Relaxed structures: Co9Pd5

The amount of Fe in Co9Pd5 was varied, by putting it in place of one Co atom (site 4 of 9) in cells of 42 and 14 atoms. In each cell the atoms and the lattice relaxed.

Fe substituting for Co (site 4 of 9) in Co9Pd5 (P3m1), 3.7% Fe, spin-polarized, relaxed in PBEsol:
{"group": "P31m", "cell": {"a": 4.509, "c": 28.927}, "sites": [["Co", "1a", 0, 0, 0.1128], ["Co", "1a", 0, 0, 0.244], ["Co", "1a", 0, 0, 0.6867], ["Co", "1a", 0, 0, 0.8179], ["Co", "1a", 0, 0, 0.9653], ["Co", "2b", "1/3", "2/3", 0.1128], ["Co", "2b", "1/3", "2/3", 0.2438], ["Co", "2b", "1/3", "2/3", 0.3925], ["Co", "2b", "1/3", "2/3", 0.6867], ["Co", "2b", "1/3", "2/3", 0.8179], ["Co", "2b", "1/3", "2/3", 0.9653], ["Co", "3c", 0, 0.6653, 0.4573], ["Co", "3c", 0, 0.6666, 0.1785], ["Co", "3c", 0, 0.6667, 0.7521], ["Fe", "1a", 0, 0, 0.3929], ["Pd", "1a", 0, 0, 0.5303], ["Pd", "2b", "1/3", "2/3", 0.5309], ["Pd", "3c", 0, 0.6659, 0.318], ["Pd", "3c", 0, 0.6667, 0.8918], ["Pd", "3c", 0, 0.6667, 0.0389], ["Pd", "3c", 0, 0.6668, 0.6135]]}

Fe substituting for Co (site 4 of 9) in Co9Pd5 (P3m1), 11.1% Fe, spin-polarized, relaxed in PBEsol:
14
Lattice="2.6072 0 0 -1.3036 2.2579 0 0 0 28.9781" pbc="T T T"
Pd 0 1.505 1.117
Co 1.304 0.753 3.254
Co 0 1.505 5.152
Co 1.304 0.753 7.043
Pd 0 1.505 9.19
Fe 1.304 0.753 11.358
Co 0 1.505 13.292
Pd 1.304 0.753 15.405
Pd 0 1.505 17.798
Co 1.304 0.753 19.912
Co 0 1.505 21.806
Co 1.304 0.753 23.709
Pd 0 1.505 25.843
Co 1.304 0.753 27.969
